Relaxed structures: Y4MgZnSe8

In Y4MgZnSe8 at 0.5 GPa, every Se atom was replaced by S or Te. Each began in the structure of Y4MgZnSe8, and the atoms and the lattice relaxed at 0.5 GPa within its symmetry.

Y4MgZnS8 (F-43m), at 0.5 GPa, relaxed in PBE (Quantum ESPRESSO):
{"group": "F-43m", "cell": {"a": 11.072}, "sites": [["Mg", "4d", 0.25, 0.25, 0.75], ["S", "16e", 0.1205, 0.1205, 0.6205], ["S", "16e", 0.1266, 0.1266, 0.1266], ["Y", "16e", 0.125, 0.125, 0.375], ["Zn", "4a", 0, 0, 0]]}

Y4MgZnTe8 (F-43m), at 0.5 GPa, relaxed in PBE (Quantum ESPRESSO):
{"group": "F-43m", "cell": {"a": 12.434}, "sites": [["Mg", "4d", 0.25, 0.25, 0.75], ["Te", "16e", 0.1208, 0.1208, 0.6208], ["Te", "16e", 0.1261, 0.1261, 0.1261], ["Y", "16e", 0.1254, 0.1254, 0.3746], ["Zn", "4a", 0, 0, 0]]}
